Monoclinic NaLi2Co3O6 from first principles

NaLi2Co3O6 was built from LiCoO2 (R-3m) by replacing 33.3% of the Li by Na in an ordered pattern.

We optimised the atoms and lattice with plane-wave PBEsol in VASP, keeping the symmetry. We then ran mBJ (VASP) on the result.

Computing times, on virtual CPUs of a shared server
Method | k-points | One run
PBEsol (VASP) | 6×6×5 | 75 s on 2 CPUs
mBJ (VASP) | 6×6×5 | 10 min on 2 CPUs
One run is the wall time to compute the 12-atom cell from scratch, at fixed geometry with those k-points, plus any analysis of its bands, orbitals and charges, which differs between methods.

The properties listed below are for a state with no moment on Co. The thermal expansion is from quasi-harmonic theory to first order, for the perfect crystal. Against 85 measured crystals, PBEsol's mean coefficient was typically 8% off in insulators and 12% in metals, mostly too low, and one time in ten a quarter off or more. The phonons were computed in supercells, with k-meshes of their own. The learned potential's expansion is only a rough guide: typically 10% off PBEsol's, and at times a third or more.

The crystal is monoclinic (C2/m). Its primitive cell in fractional coordinates:
a, b, c = 4.933, 4.93, 5.079 Å; α, β, γ = 80.64°, 108.97°, 120.02°
Na 0 0 0
Li 0.3344 0.6688 0
Li 0.6656 0.3312 0
O 0.2431 0 0.7056
O 0.5608 0.659 0.7044
O 0.9018 0.341 0.7044
O 0.4392 0.341 0.2956
O 0.7569 0 0.2944
O 0.0982 0.659 0.2956
Co 0.8339 0.6678 0.5
Co 0.1661 0.3322 0.5
Co 0.5 0 0.5

Property | Method and value
Band gap (eV) | PBEsol gives 0.90, mBJ gives 3.88
Formation energy (eV/atom) | PBEsol gives −1.503
Volume per atom (Å³) | PBEsol gives 8.43
Mean linear thermal expansion coefficient at 300 K (10⁻⁶/K) | PBEsol gives 12.0

In PBEsol the gap is indirect; the valence edge is mainly Co d and O p; the conduction edge is mainly Co d. In Quantum ESPRESSO, PBEsol gives a band gap of 1.02 eV. The machine-learned potential PET-OMAD-S disagrees on the mean linear thermal expansion coefficient at 300 K, giving 8.0 × 10⁻⁶/K.

At 0 K, PBEsol finds no imaginary vibration at the zone centre. Its PBEsol energy of mixing from LiCoO2 and NaCoO2 in the R-3m structure is +23 meV/atom.